Relaxed structures from a DFT study of Si on P's site in InP (F-43m)

They can include metastable forms and reference structures, such as a clean host or a free molecule. Learned potentials proposed many of the starting structures, and made any amorphous part.

A periodic cell (In27P26Si, charge -1), relaxed in r2SCAN+rVV10:
54
Lattice="-8.8286 0 8.8286 0 8.8286 8.8286 -8.8286 8.8286 0" pbc="T T T"
In -5.883 2.952 2.942
In -8.834 5.9 2.948
In -11.762 8.827 2.945
P -4.411 4.42 4.414
P -7.346 7.353 4.417
P -10.31 10.305 4.424
In -8.828 2.943 5.907
In -2.939 2.95 5.882
In -11.767 5.883 5.885
In -5.894 5.891 5.882
In -14.709 8.827 5.894
In -8.83 8.827 5.873
P -13.227 10.308 7.341
P -7.339 4.418 7.354
P -10.293 7.352 7.36
P -4.407 7.353 7.351
P -7.358 10.298 7.354
P -10.297 13.249 7.355
In -11.751 2.946 8.828
In -14.706 5.9 8.822
In -8.824 5.874 8.829
In -11.781 8.827 8.822
In -5.877 8.831 8.821
In -14.719 11.756 8.837
In -8.825 11.78 8.827
In -11.767 14.721 8.835
In -17.627 8.851 8.858
P -10.3 4.42 10.315
P -13.236 7.354 10.309
P -7.353 7.358 10.299
Si -16.183 10.323 10.297
P -10.3 10.299 10.295
P -4.408 10.3 10.301
P -13.234 13.25 10.287
P -7.354 13.252 10.301
P -10.303 16.182 10.292
In -14.741 8.852 11.741
In -11.771 5.894 11.761
In -8.828 8.835 11.774
In -17.645 11.755 11.762
In -11.786 11.773 11.771
In -14.715 14.703 11.769
P -10.301 7.358 13.245
P -13.241 10.282 13.241
P -7.351 10.302 13.248
P -16.196 13.248 13.248
P -10.295 13.23 13.243
P -13.243 16.178 13.241
In -11.769 8.847 14.713
In -14.712 11.773 14.697
In -17.646 14.723 14.714
P -10.296 10.28 16.189
P -13.24 13.232 16.186
P -16.191 16.183 16.183

A periodic cell (In27P26Si, charge +1), relaxed in r2SCAN+rVV10:
54
Lattice="-8.8286 0 8.8286 0 8.8286 8.8286 -8.8286 8.8286 0" pbc="T T T"
In -2.935 0.006 2.929
In -8.828 5.897 2.945
In -2.947 5.896 2.949
P -4.414 4.392 4.41
P -7.347 7.337 4.422
P -10.281 10.292 4.396
In -2.942 2.954 5.883
In -11.767 5.893 5.884
In -5.877 5.894 5.878
In -0.006 5.896 5.891
In -8.816 8.833 5.88
P -7.364 4.421 7.34
P -4.408 7.343 7.352
P -10.302 7.365 7.353
P -13.257 10.294 7.372
P -7.349 10.29 7.356
P -10.295 13.218 7.358
In -8.817 0.015 8.832
In -5.894 3.018 8.836
In -14.709 5.894 8.825
In -8.832 5.901 8.822
In -2.931 5.896 8.817
In -11.776 8.834 8.84
In -5.877 8.83 8.826
In -8.817 11.769 8.834
P -10.311 4.42 10.292
P -13.235 7.339 10.307
P -7.353 7.351 10.298
Si -16.184 10.28 10.298
P -10.296 10.293 10.303
P -4.411 10.295 10.297
P -7.356 13.243 10.298
P -13.223 13.253 10.309
P -10.303 16.167 10.292
In -8.815 3.016 11.767
In -5.876 5.906 11.777
In -14.723 8.842 11.766
In -8.827 8.83 11.772
In -11.774 11.767 11.78
In -5.893 11.773 11.761
P -10.301 7.346 13.245
P -13.235 10.277 13.247
P -7.36 10.296 13.241
P -10.299 13.236 13.242
P -13.233 16.195 13.25
P -16.171 13.252 13.26
In -11.769 8.843 14.714
In -5.898 8.836 14.717
In -14.702 11.768 14.711
In -8.837 11.769 14.718
P -10.301 10.277 16.181
P -13.235 13.235 16.183
P -16.19 16.165 16.179
In -11.763 11.767 17.648

A periodic cell (In27P26Si, charge +1, atomic moments summing to 1.1 μB), relaxed in r2SCAN+rVV10:
54
Lattice="-8.8286 0 8.8286 0 8.8286 8.8286 -8.8286 8.8286 0" pbc="T T T"
In -8.815 5.899 2.94
In -2.949 5.893 2.942
In -0.045 2.964 2.974
P -4.417 4.41 4.409
P -7.344 7.358 4.414
P -10.315 10.278 4.434
In -2.941 2.971 5.885
In -11.762 5.888 5.889
In -5.883 5.892 5.879
In -8.818 8.824 5.893
In -2.943 8.806 5.882
In -5.879 11.772 5.895
P -7.361 4.412 7.347
P -13.221 10.277 7.338
P -10.293 7.349 7.361
P -4.418 7.346 7.365
P -7.353 10.296 7.358
P -10.289 13.24 7.366
In -5.854 2.962 8.777
In -14.713 5.898 8.834
In -8.821 5.889 8.832
In -2.936 5.894 8.825
In -11.761 8.826 8.836
In -5.885 8.836 8.832
In -8.817 11.771 8.835
In -2.952 11.775 8.826
P -10.306 4.413 10.293
P -13.241 7.359 10.305
P -7.353 7.354 10.299
Si -16.177 10.295 10.309
P -10.293 10.297 10.3
P -4.412 10.297 10.3
P -13.237 13.232 10.306
P -7.352 13.244 10.3
P -10.29 16.191 10.299
In -5.89 5.887 11.766
In -8.822 8.833 11.767
In -2.952 8.827 11.766
In -14.683 8.865 11.801
In -11.758 11.772 11.776
In -5.89 11.771 11.764
P -10.29 7.345 13.234
P -7.354 10.296 13.242
P -16.179 13.234 13.249
P -10.292 13.25 13.237
P -13.239 16.169 13.241
P -13.212 10.301 13.269
In -8.83 5.895 14.718
In -5.887 8.825 14.7
In -8.831 11.774 14.703
P -10.331 10.305 16.154
P -13.243 13.249 16.188
P -16.184 16.19 16.191
In -8.864 8.873 17.612

A periodic cell (In27P26Si, atomic moments summing to 0.6 μB), relaxed in r2SCAN+rVV10:
54
Lattice="-8.8286 0 8.8286 0 8.8286 8.8286 -8.8286 8.8286 0" pbc="T T T"
In -8.831 5.895 2.942
P -4.41 4.404 4.411
P -7.348 7.344 4.415
P -10.291 10.295 4.402
In -8.833 2.937 5.895
In -2.939 2.946 5.878
In -11.764 5.88 5.884
In -5.884 5.893 5.877
In -8.821 8.828 5.875
P -7.357 4.424 7.341
P -4.409 7.35 7.35
P -10.301 7.361 7.353
P -13.246 10.297 7.356
P -7.353 10.295 7.353
P -10.295 13.229 7.351
In -5.9 2.979 8.831
In -14.709 5.892 8.82
In -8.83 5.892 8.821
In -2.94 5.887 8.819
In -17.642 8.836 8.834
In -11.78 8.829 8.833
In -5.879 8.831 8.824
In -8.821 11.771 8.83
P -10.309 4.421 10.294
P -13.238 7.344 10.304
P -7.354 7.354 10.297
Si -16.193 10.29 10.285
P -10.299 10.296 10.298
P -4.407 10.296 10.296
P -13.233 13.246 10.295
P -7.354 13.244 10.298
P -10.307 16.168 10.285
In -14.735 8.846 11.747
In -8.815 2.98 11.752
In -11.774 5.892 11.765
In -5.878 5.893 11.77
In -8.827 8.834 11.771
In -2.934 8.826 11.76
In -11.78 11.768 11.773
In -5.885 11.774 11.762
P -10.303 7.351 13.238
P -13.243 10.279 13.237
P -7.353 10.298 13.242
P -16.181 13.248 13.245
P -10.295 13.23 13.239
P -13.234 16.185 13.246
In -8.829 5.891 14.705
In -11.773 8.843 14.705
In -5.89 8.825 14.716
In -14.707 11.768 14.7
P -10.302 10.275 16.178
P -13.239 13.231 16.181
P -16.192 16.166 16.173
In -11.758 11.766 17.646

A periodic cell (In64P63Si, charge +1, atomic moments summing to 1.1 μB), relaxed in r2SCAN+rVV10:
128
Lattice="-11.7714 0 11.7714 0 11.7714 11.7714 -11.7714 11.7714 0" pbc="T T T"
In -8.831 5.889 2.941
In -2.961 5.898 2.947
In -11.76 8.851 2.939
In -0.04 2.949 2.967
In -5.877 8.825 2.952
P -4.42 4.408 4.413
P -7.357 7.353 4.415
P -10.279 10.296 4.427
P -13.267 13.236 4.441
In -2.96 2.955 5.903
In -5.887 5.888 5.885
In -0.006 5.894 5.9
In -14.712 8.831 5.885
In -8.82 8.823 5.897
In -2.941 8.821 5.883
In -11.765 11.768 5.888
In -5.863 11.761 5.909
In -8.823 14.713 5.891
P -7.359 4.408 7.352
P -10.309 7.357 7.354
P -4.414 7.352 7.359
P -13.24 10.294 7.359
P -7.354 10.295 7.366
P -16.186 13.221 7.358
P -10.298 13.24 7.356
P -13.241 16.18 7.366
In -5.869 2.955 8.811
In -14.716 5.887 8.828
In -8.826 5.897 8.812
In -2.942 5.89 8.832
In -17.658 8.831 8.831
In -11.772 8.829 8.834
In -5.889 8.82 8.833
In -0.009 8.827 8.821
In -14.708 11.767 8.835
In -8.828 11.773 8.831
In -2.968 11.762 8.805
In -11.767 14.711 8.835
In -5.889 14.717 8.831
In -8.826 17.66 8.837
P -10.297 4.418 10.284
P -13.243 7.35 10.301
P -7.365 7.349 10.308
P -16.184 10.295 10.303
P -10.3 10.299 10.301
P -4.422 10.297 10.3
P -19.103 13.236 10.276
P -13.24 13.239 10.303
P -7.359 13.243 10.3
P -16.179 16.179 10.304
P -10.299 16.184 10.303
P -13.239 19.126 10.305
In -8.807 2.948 11.729
In -11.772 5.881 11.773
In -5.875 5.893 11.767
In -14.709 8.829 11.771
In -8.834 8.832 11.774
In -2.95 8.828 11.764
In -20.604 8.851 11.783
In -17.656 11.768 11.778
In -11.769 11.772 11.774
In -5.891 11.775 11.771
In -14.708 14.711 11.777
In -8.829 14.715 11.773
In -2.954 14.719 11.766
In -11.767 17.659 11.776
In -5.895 17.662 11.77
P -13.259 4.418 13.248
P -10.301 7.347 13.243
P -16.19 7.358 13.233
P -13.242 10.299 13.243
P -7.359 10.299 13.242
P -16.187 13.24 13.245
P -10.3 13.242 13.243
P -4.414 13.241 13.242
P -19.122 16.18 13.237
P -13.239 16.184 13.244
P -7.36 16.185 13.243
P -10.299 19.135 13.244
P -13.246 22.074 13.231
P -19.118 10.297 13.263
Si -22.067 13.232 13.25
P -16.183 19.128 13.254
In -8.834 5.877 14.711
In -11.77 8.832 14.711
In -5.895 8.828 14.715
In -20.572 11.809 14.746
In -14.712 11.774 14.715
In -8.832 11.773 14.712
In -2.948 11.77 14.712
In -17.653 14.712 14.721
In -11.77 14.715 14.714
In -5.893 14.713 14.71
In -14.705 17.66 14.717
P -13.237 7.349 16.18
P -16.178 10.296 16.188
P -10.301 10.298 16.185
P -19.09 13.236 16.225
P -13.243 13.243 16.185
P -7.36 13.239 16.184
P -22.079 16.182 16.196
P -16.182 16.189 16.185
P -10.301 16.186 16.183
P -19.131 19.116 16.184
P -13.235 19.14 16.179
P -16.188 22.063 16.184
In -8.828 8.828 17.649
In -11.773 17.661 17.649
In -11.773 11.775 17.653
In -5.893 11.767 17.65
In -14.713 14.717 17.654
In -8.834 14.713 17.652
In -17.656 17.657 17.659
P -13.245 10.297 19.122
P -10.302 13.24 19.13
P -16.187 13.253 19.128
P -19.129 16.189 19.132
P -13.246 16.191 19.121
P -22.061 19.128 19.133
P -16.185 19.13 19.129
P -19.13 22.064 19.127
In -8.831 11.77 20.594
In -11.779 14.719 20.589
P -13.284 13.245 22.031
P -16.194 16.191 22.069
P -19.136 19.141 22.079
P -22.084 22.072 22.066
In -11.809 11.814 23.5

A periodic cell (In64P63Si, atomic moments summing to 0.6 μB), relaxed in r2SCAN+rVV10:
128
Lattice="-11.7714 0 11.7714 0 11.7714 11.7714 -11.7714 11.7714 0" pbc="T T T"
In -8.832 5.89 2.942
In -2.956 5.9 2.943
In -11.774 8.84 2.944
In -5.883 8.821 2.947
In -14.699 11.77 2.933
P -4.414 4.407 4.412
P -7.354 7.348 4.419
P -10.287 10.278 4.428
P -13.235 13.25 4.406
In -2.942 2.943 5.883
In -5.886 5.88 5.886
In -0.004 5.9 5.897
In -14.712 8.829 5.885
In -8.827 8.82 5.891
In -2.946 8.829 5.885
In -11.763 11.771 5.871
In -5.88 11.77 5.893
P -7.36 4.408 7.358
P -4.416 7.349 7.357
P -10.308 7.357 7.355
P -13.241 10.304 7.353
P -7.356 10.293 7.357
P -16.186 13.232 7.357
P -10.299 13.241 7.352
P -13.242 16.178 7.356
In -11.78 2.938 8.842
In -5.89 2.943 8.83
In -14.715 5.885 8.83
In -8.829 5.901 8.815
In -2.946 5.88 8.826
In -17.66 8.829 8.833
In -11.773 8.833 8.826
In -5.887 8.829 8.826
In -0.006 8.817 8.819
In -20.611 11.77 8.844
In -14.712 11.77 8.834
In -8.827 11.773 8.823
In -2.955 11.77 8.817
In -11.767 14.713 8.829
P -10.297 4.434 10.28
P -13.247 7.363 10.299
P -7.358 7.355 10.298
P -16.193 10.305 10.304
P -10.299 10.3 10.299
P -4.416 10.291 10.296
P -13.242 13.243 10.303
P -7.356 13.239 10.299
P -19.139 13.25 10.309
P -16.188 16.178 10.301
P -10.3 16.186 10.302
P -13.249 19.117 10.295
In -11.769 0.003 11.772
In -14.702 2.937 11.765
In -8.848 2.984 11.787
In -11.776 5.889 11.768
In -5.876 5.899 11.768
In -20.601 8.841 11.771
In -14.719 8.834 11.772
In -8.83 8.83 11.772
In -2.952 8.818 11.766
In -17.675 11.773 11.782
In -11.771 11.771 11.773
In -5.881 11.772 11.769
In -14.716 14.713 11.778
In -8.827 14.715 11.77
In -11.771 17.662 11.774
In -5.885 17.655 11.768
P -13.262 4.432 13.247
P -16.19 7.357 13.237
P -10.3 7.353 13.244
P -13.245 10.3 13.246
P -7.355 10.3 13.242
Si -22.076 13.221 13.239
P -16.192 13.242 13.246
P -10.301 13.243 13.244
P -4.409 13.241 13.242
P -19.11 16.204 13.239
P -13.243 16.185 13.245
P -7.359 16.185 13.243
P -10.301 19.132 13.243
P -13.259 22.047 13.227
P -19.118 10.28 13.258
P -16.186 19.125 13.25
In -11.754 2.983 14.698
In -11.772 8.83 14.714
In -5.883 8.833 14.716
In -20.61 11.78 14.71
In -14.721 11.773 14.717
In -8.83 11.771 14.714
In -17.671 14.71 14.722
In -11.775 14.714 14.717
In -5.887 14.712 14.708
In -20.596 17.66 14.719
In -14.717 17.655 14.719
P -13.245 7.355 16.186
P -16.187 10.293 16.188
P -10.302 10.3 16.189
P -19.115 13.222 16.201
P -13.245 13.239 16.189
P -7.36 13.242 16.185
P -22.076 16.205 16.206
P -16.189 16.18 16.188
P -10.302 16.185 16.186
P -19.125 19.132 16.19
P -13.243 19.125 16.186
P -16.179 22.075 16.184
In -20.595 14.71 17.645
In -8.828 8.832 17.66
In -11.775 11.773 17.664
In -5.891 11.769 17.654
In -14.718 14.715 17.661
In -8.836 14.712 17.659
In -17.657 17.657 17.66
In -11.776 17.655 17.66
P -13.248 10.291 19.128
P -16.189 13.241 19.127
P -10.303 13.241 19.136
P -19.129 16.18 19.127
P -13.244 16.18 19.132
P -22.065 19.125 19.13
P -16.185 19.129 19.131
P -19.131 22.074 19.135
In -17.655 14.714 20.598
In -20.597 17.655 20.599
P -13.261 13.22 22.053
P -16.184 16.179 22.073
P -19.131 19.125 22.075
P -22.088 22.046 22.055

A periodic cell (In64P63Si, charge -1), relaxed in r2SCAN+rVV10:
128
Lattice="-11.7714 0 11.7714 0 11.7714 11.7714 -11.7714 11.7714 0" pbc="T T T"
In -5.881 2.94 2.943
In -8.832 5.89 2.941
In -11.775 8.842 2.945
In -14.701 11.768 2.946
P -4.416 4.417 4.417
P -7.358 7.357 4.415
P -10.29 10.288 4.424
P -13.256 13.253 4.427
In -8.831 2.94 5.892
In -2.947 2.94 5.889
In -11.775 5.885 5.889
In -5.888 5.888 5.884
In -8.835 8.826 5.888
In -17.656 11.768 5.888
In -11.774 11.769 5.87
P -7.356 4.416 7.356
P -10.301 7.356 7.357
P -4.415 7.36 7.357
P -13.243 10.298 7.356
P -7.358 10.299 7.357
P -16.186 13.242 7.357
P -10.302 13.241 7.35
P -13.246 16.188 7.358
In -11.772 2.941 8.848
In -5.883 2.94 8.825
In -14.713 5.882 8.831
In -8.832 5.889 8.826
In -2.942 5.887 8.83
In -11.775 8.825 8.828
In -5.888 8.833 8.83
In -20.599 11.769 8.845
In -14.717 11.767 8.826
In -8.832 11.773 8.825
In -11.772 14.712 8.823
P -10.287 4.425 10.289
P -13.242 7.353 10.302
P -7.355 7.359 10.298
P -16.186 10.298 10.3
P -10.301 10.298 10.3
P -4.415 10.299 10.301
P -13.245 13.242 10.299
P -7.358 13.241 10.301
P -19.116 13.254 10.287
P -16.185 16.187 10.298
P -10.303 16.185 10.3
P -13.244 19.129 10.3
In -14.698 2.942 11.773
In -17.655 5.885 11.77
In -11.771 5.868 11.772
In -20.599 8.842 11.77
In -14.716 8.825 11.769
In -8.831 8.823 11.773
In -23.527 11.786 11.79
In -17.673 11.769 11.769
In -11.774 11.77 11.771
In -5.882 11.773 11.775
In -20.613 14.699 11.784
In -14.72 14.712 11.772
In -8.829 14.715 11.771
In -17.655 17.66 11.775
In -11.77 17.662 11.774
In -14.718 20.597 11.777
P -10.3 7.35 13.243
P -16.186 7.356 13.243
P -13.244 10.298 13.243
P -7.358 10.298 13.244
Si -22.072 13.247 13.243
P -16.194 13.241 13.241
P -10.301 13.242 13.243
P -4.408 13.241 13.245
P -19.117 16.196 13.23
P -13.244 16.185 13.242
P -7.357 16.184 13.245
P -16.187 19.127 13.244
P -10.301 19.135 13.243
P -13.255 22.059 13.232
P -13.254 4.425 13.256
P -19.119 10.288 13.254
In -14.717 5.889 14.711
In -17.655 8.826 14.709
In -11.771 8.823 14.713
In -20.618 11.786 14.697
In -14.719 11.773 14.712
In -8.829 11.77 14.716
In -23.53 14.698 14.702
In -17.675 14.713 14.714
In -11.774 14.715 14.716
In -20.6 17.64 14.715
In -14.717 17.656 14.717
In -17.657 20.597 14.717
P -13.246 7.359 16.189
P -16.187 10.299 16.186
P -10.301 10.298 16.187
P -19.118 13.229 16.196
P -13.243 13.241 16.187
P -7.357 13.242 16.188
P -22.085 16.196 16.198
P -16.188 16.181 16.184
P -10.299 16.185 16.188
P -19.13 19.126 16.185
P -13.243 19.125 16.186
P -16.186 22.069 16.187
In -20.601 14.713 17.64
In -11.769 5.889 17.66
In -14.714 8.833 17.656
In -17.655 11.776 17.661
In -11.769 11.773 17.663
In -14.716 14.716 17.659
In -17.659 17.653 17.656
In -20.598 20.597 17.659
In -14.716 20.596 17.659
P -13.244 10.299 19.129
P -16.187 13.243 19.129
P -10.299 13.242 19.137
P -19.132 16.181 19.128
P -13.241 16.181 19.131
P -22.072 19.127 19.129
P -16.186 19.122 19.129
P -19.129 22.069 19.13
In -14.718 11.776 20.598
In -17.657 14.716 20.599
In -20.599 17.657 20.598
In -23.538 20.597 20.598
In -17.657 20.596 20.6
P -13.254 13.228 22.062
P -16.185 16.181 22.074
P -19.13 19.125 22.073
P -22.083 22.06 22.062

A periodic cell (In27P26Si, charge +1), relaxed in HSE06:
54
Lattice="-8.8286 0 8.8286 0 8.8286 8.8286 -8.8286 8.8286 0" pbc="T T T"
In -5.885 5.895 0.01
In -8.812 5.895 2.941
In -2.947 5.895 2.95
In -0.066 2.987 2.992
P -4.415 4.408 4.41
P -7.348 7.356 4.42
P -10.312 10.265 4.434
In -2.941 2.973 5.884
In -11.767 5.885 5.886
In -5.877 5.893 5.88
In -0.01 5.895 5.888
In -8.813 8.823 5.905
In -2.943 8.809 5.883
In -5.874 11.771 5.903
P -7.37 4.415 7.342
P -13.22 10.265 7.34
P -10.297 7.345 7.357
P -4.417 7.349 7.363
P -7.351 10.298 7.363
P -10.29 13.235 7.364
In -5.837 2.986 8.755
In -8.823 5.895 8.831
In -2.937 5.895 8.815
In -11.749 8.824 8.839
In -5.887 8.833 8.831
In -8.818 11.77 8.835
In -2.963 11.775 8.822
P -10.311 4.413 10.284
P -13.235 7.358 10.304
P -7.354 7.353 10.3
Si -16.172 10.273 10.313
P -10.291 10.298 10.302
P -4.418 10.297 10.299
P -13.233 13.232 10.314
P -7.352 13.242 10.3
P -10.294 16.189 10.306
In -5.889 5.893 11.766
In -8.823 8.832 11.767
In -2.963 8.827 11.765
In -14.66 8.851 11.827
In -11.749 11.77 11.78
In -5.889 11.772 11.765
P -10.292 7.35 13.237
P -7.356 10.297 13.235
P -10.293 13.256 13.236
P -13.24 16.169 13.242
P -13.206 10.31 13.276
P -16.17 13.234 13.252
In -5.889 8.826 14.69
In -8.831 11.775 14.69
P -10.335 10.318 16.147
P -13.246 13.256 16.189
P -16.178 16.187 16.185
In -8.888 8.858 17.586

A periodic cell (In27P26Si, net moment 1 μB), relaxed in HSE06:
54
Lattice="-8.8286 0 8.8286 0 8.8286 8.8286 -8.8286 8.8286 0" pbc="T T T"
P -4.413 4.404 4.407
P -7.353 7.339 4.417
P -10.285 10.289 4.398
In -2.942 2.953 5.879
In -5.881 5.895 5.875
In -8.815 8.825 5.881
P -7.364 4.429 7.334
P -10.303 7.359 7.348
P -4.411 7.35 7.349
P -13.252 10.289 7.364
P -7.35 10.297 7.353
P -10.297 13.228 7.354
In -5.893 3.009 8.827
In -8.829 5.899 8.821
In -2.939 5.892 8.815
In -11.771 8.825 8.836
In -5.881 8.829 8.821
In -8.822 11.769 8.828
P -10.314 4.427 10.287
P -13.236 7.341 10.298
P -7.353 7.356 10.297
Si -16.188 10.268 10.291
P -10.298 10.298 10.299
P -4.412 10.296 10.294
P -7.353 13.24 10.295
P -13.224 13.254 10.303
P -10.306 16.164 10.291
In -8.819 3.009 11.76
In -11.774 5.896 11.769
In -5.878 5.897 11.77
In -14.718 8.83 11.767
In -8.829 8.83 11.768
In -2.939 8.824 11.754
In -11.776 11.766 11.777
In -5.888 11.77 11.764
In -8.83 14.714 11.77
P -10.3 7.351 13.239
P -13.234 10.282 13.245
P -7.357 10.294 13.24
P -10.299 13.235 13.241
P -13.232 16.186 13.244
P -16.175 13.256 13.256
In -8.834 5.893 14.71
In -11.772 8.837 14.706
In -5.894 8.823 14.71
In -14.703 11.767 14.703
In -8.836 11.765 14.715
In -11.769 14.708 14.711
P -10.306 10.28 16.17
P -13.239 13.233 16.182
P -16.188 16.164 16.17
In -8.828 8.824 17.646
In -11.763 11.764 17.643
In -14.71 14.716 17.648

A periodic cell (In27P26Si, charge -1), relaxed in HSE06:
54
Lattice="-8.8286 0 8.8286 0 8.8286 8.8286 -8.8286 8.8286 0" pbc="T T T"
In -5.883 2.952 2.942
In -8.834 5.9 2.948
In -11.762 8.827 2.945
P -4.411 4.42 4.414
P -7.346 7.353 4.417
P -10.31 10.305 4.424
In -8.828 2.943 5.907
In -2.939 2.95 5.882
In -11.767 5.883 5.885
In -5.894 5.891 5.882
In -14.709 8.827 5.894
In -8.83 8.827 5.873
P -13.227 10.308 7.341
P -7.339 4.418 7.354
P -10.293 7.352 7.36
P -4.407 7.353 7.351
P -7.358 10.298 7.354
P -10.297 13.249 7.355
In -11.751 2.946 8.828
In -14.706 5.9 8.822
In -8.824 5.874 8.829
In -11.781 8.827 8.822
In -5.877 8.831 8.821
In -14.719 11.756 8.837
In -8.825 11.78 8.827
In -11.767 14.721 8.835
In -17.627 8.851 8.858
P -10.3 4.42 10.315
P -13.236 7.354 10.309
P -7.353 7.358 10.299
Si -16.183 10.323 10.297
P -10.3 10.299 10.295
P -4.408 10.3 10.301
P -13.234 13.25 10.287
P -7.354 13.252 10.301
P -10.303 16.182 10.292
In -14.741 8.852 11.741
In -11.771 5.894 11.761
In -8.828 8.835 11.774
In -17.645 11.755 11.762
In -11.786 11.773 11.771
In -14.715 14.703 11.769
P -10.301 7.358 13.245
P -13.241 10.282 13.241
P -7.351 10.302 13.248
P -16.196 13.248 13.248
P -10.295 13.23 13.243
P -13.243 16.178 13.241
In -11.769 8.847 14.713
In -14.712 11.773 14.697
In -17.646 14.723 14.714
P -10.296 10.28 16.189
P -13.24 13.232 16.186
P -16.191 16.183 16.183

A periodic cell (In27P26Si, charge +1), relaxed in HSE06:
54
Lattice="-8.8286 0 8.8286 0 8.8286 8.8286 -8.8286 8.8286 0" pbc="T T T"
In -8.828 5.887 2.942
In -2.948 5.899 2.951
In -5.881 8.833 2.952
P -4.415 4.392 4.41
P -7.352 7.332 4.421
P -10.273 10.283 4.394
In -2.943 2.959 5.884
In -11.77 5.887 5.885
In -5.874 5.899 5.878
In -0.01 5.898 5.89
In -8.808 8.83 5.888
P -7.37 4.428 7.336
P -10.307 7.365 7.348
P -4.408 7.345 7.354
P -13.262 10.284 7.379
P -7.346 10.296 7.357
P -10.295 13.218 7.359
In -5.889 3.043 8.829
In -14.71 5.888 8.826
In -8.833 5.912 8.821
In -2.933 5.897 8.816
In -11.77 8.831 8.846
In -5.881 8.829 8.825
In -8.819 11.766 8.835
P -10.313 4.426 10.285
P -13.235 7.336 10.303
P -7.353 7.352 10.301
Si -16.182 10.258 10.299
P -10.297 10.295 10.306
P -4.413 10.295 10.291
P -7.354 13.236 10.298
P -13.222 13.254 10.316
P -10.304 16.163 10.296
In -8.82 3.042 11.772
In -5.874 5.914 11.779
In -8.829 8.83 11.771
In -2.94 8.834 11.751
In -11.77 11.768 11.783
In -5.892 11.767 11.762
P -10.3 7.345 13.243
P -7.362 10.295 13.241
P -10.299 13.238 13.245
P -13.229 10.281 13.252
P -16.165 13.257 13.264
P -13.229 16.196 13.253
In -11.769 8.839 14.712
In -5.901 8.833 14.712
In -14.697 11.768 14.713
In -8.839 11.768 14.714
P -10.308 10.28 16.174
P -13.237 13.237 16.185
P -16.186 16.161 16.176
In -8.829 8.834 17.646
In -11.766 11.767 17.645

A periodic cell (In27P26Si, net moment 1 μB), relaxed in DD-RSH-CAM:
54
Lattice="-8.8286 0 8.8286 0 8.8286 8.8286 -8.8286 8.8286 0" pbc="T T T"
In -5.889 8.828 2.939
P -4.413 4.404 4.407
P -7.354 7.339 4.418
P -10.286 10.29 4.399
In -2.941 2.952 5.879
In -5.881 5.894 5.875
In -8.816 8.825 5.881
P -7.364 4.429 7.334
P -10.303 7.359 7.348
P -4.411 7.351 7.349
P -13.251 10.29 7.364
P -7.35 10.297 7.353
P -10.296 13.228 7.354
In -5.892 3.009 8.826
In -8.83 5.898 8.821
In -2.938 5.892 8.815
In -11.772 8.825 8.835
In -5.881 8.829 8.821
In -8.821 11.769 8.828
P -10.314 4.428 10.287
P -13.235 7.341 10.298
P -7.353 7.356 10.297
Si -16.188 10.271 10.29
P -10.299 10.298 10.299
P -4.412 10.297 10.294
P -7.354 13.241 10.295
P -13.224 13.255 10.303
P -10.307 16.163 10.291
In -8.82 3.009 11.762
In -11.774 5.896 11.769
In -5.878 5.897 11.771
In -8.829 8.83 11.768
In -2.939 8.824 11.754
In -11.776 11.766 11.777
In -5.888 11.77 11.763
In -8.83 14.714 11.77
P -10.3 7.352 13.239
P -13.235 10.282 13.245
P -7.357 10.295 13.24
P -10.299 13.235 13.241
P -13.232 16.187 13.244
P -16.175 13.257 13.256
In -8.835 5.892 14.71
In -11.772 8.837 14.706
In -5.893 8.823 14.71
In -14.703 11.767 14.703
In -8.835 11.765 14.715
In -11.769 14.708 14.711
P -10.307 10.28 16.17
P -13.238 13.233 16.182
P -16.187 16.163 16.169
In -8.829 8.822 17.645
In -11.762 11.763 17.643
In -14.709 14.716 17.647

A periodic cell (In27P26Si, charge -1), relaxed in DD-RSH-CAM:
54
Lattice="-8.8286 0 8.8286 0 8.8286 8.8286 -8.8286 8.8286 0" pbc="T T T"
In -5.883 2.952 2.942
In -8.834 5.9 2.948
In -11.762 8.827 2.945
P -4.411 4.42 4.414
P -7.346 7.353 4.417
P -10.31 10.305 4.424
In -8.828 2.943 5.907
In -2.939 2.95 5.882
In -11.767 5.883 5.885
In -5.894 5.891 5.882
In -14.709 8.827 5.894
In -8.83 8.827 5.873
P -13.227 10.308 7.341
P -7.339 4.418 7.354
P -10.293 7.352 7.36
P -4.407 7.353 7.351
P -7.358 10.298 7.354
P -10.297 13.249 7.355
In -11.751 2.946 8.828
In -14.706 5.9 8.822
In -8.824 5.874 8.829
In -11.781 8.827 8.822
In -5.877 8.831 8.821
In -14.719 11.756 8.837
In -8.825 11.78 8.827
In -11.767 14.721 8.835
In -17.627 8.851 8.858
P -10.3 4.42 10.315
P -13.236 7.354 10.309
P -7.353 7.358 10.299
Si -16.183 10.323 10.297
P -10.3 10.299 10.295
P -4.408 10.3 10.301
P -13.234 13.25 10.287
P -7.354 13.252 10.301
P -10.303 16.182 10.292
In -14.741 8.852 11.741
In -11.771 5.894 11.761
In -8.828 8.835 11.774
In -17.645 11.755 11.762
In -11.786 11.773 11.771
In -14.715 14.703 11.769
P -10.301 7.358 13.245
P -13.241 10.282 13.241
P -7.351 10.302 13.248
P -16.196 13.248 13.248
P -10.295 13.23 13.243
P -13.243 16.178 13.241
In -11.769 8.847 14.713
In -14.712 11.773 14.697
In -17.646 14.723 14.714
P -10.296 10.28 16.189
P -13.24 13.232 16.186
P -16.191 16.183 16.183
